VNi2Zn3 (P4/mmm)

This crystal was built from NbNi2Zn3 (P4/mmm) by replacing Nb by V.

Method
Our DFT code relaxed the cell in r2SCAN, with our DFT code's soft PAW datasets, plane waves to 500 eV, Gaussian smearing of 0.1 eV. That geometry also served for the hybrid HSE06 (our DFT code) and the hybrid HISS (our DFT code). A copy was also relaxed with PBEsol (our DFT code).

Computing times, on virtual CPUs of a shared AMD EPYC server
Method | k-points | One run
r2SCAN (our DFT code) | 13×13×4 | 34 s on 1 CPU
r2SCAN (GPAW) | 13×13×4 | not given
PBEsol (our DFT code) | 13×13×4 | 25 s on 1 CPU
r2SCAN-L (VASP) | 13×13×4 | not given
r2SCAN+rVV10 (our DFT code) | 13×13×4 | 24 s on 1 CPU
HSE06 (our DFT code) | 11×11×3 | 37 s on 4 CPUs
HISS (our DFT code) | 11×11×3 | 40 s on 4 CPUs
One run is the wall time to compute the 6-atom cell from scratch, at fixed geometry with those k-points, plus any analysis of its bands, orbitals and charges, which differs between methods.

The properties listed below are for a state with no moment on Ni. HSE06 tends to make a metal's bands too wide and its moments too large, so a GGA is often nearer to measurement. HISS tends to make a metal's bands too wide and its moments too large, so a GGA is often nearer to measurement. HISS is a doubly range-separated hybrid on PBE, with exact exchange only at middle range. The density of states is a broadened average over interpolated bands, and can be 20% or more from the value at the Fermi level itself.

Structure
The crystal is tetragonal (P4/mmm). Its primitive cell in POSCAR format:
VNi2Zn3
1.0
2.6672 0 0
0 2.6672 0
0 0 10.27
Ni Zn V
2 3 1
Direct
0 0 0.3435
0 0 0.6565
0.5 0.5 0.5
0.5 0.5 0.1864
0.5 0.5 0.8136
0 0 0

Properties
Property | Method and value
Formation energy (eV/atom) | r2SCAN gives −0.154, PBEsol gives −0.160
Volume per atom (Å³) | r2SCAN gives 12.18, PBEsol gives 12.03
Bulk modulus (GPa) | PBEsol gives 168
Density of states at E_F (states/eV per atom) | r2SCAN gives 0.55, HSE06 gives 0.33, PBEsol gives 0.61, HISS gives 0.33
Shear modulus (GPa) | PBEsol gives 61
Debye temperature from elasticity (K) | PBEsol gives 395
Highest phonon at Γ (cm⁻¹) | PBEsol gives 273

It has no band gap in r2SCAN, and the states at the Fermi level are mainly V d and Ni d. It has none in HSE06 or HISS either. The machine-learned potential SevenNet-0 has no result, as it relaxes the parent to another structure.

Stability
At 0 K, PBEsol finds no imaginary vibration at the zone centre.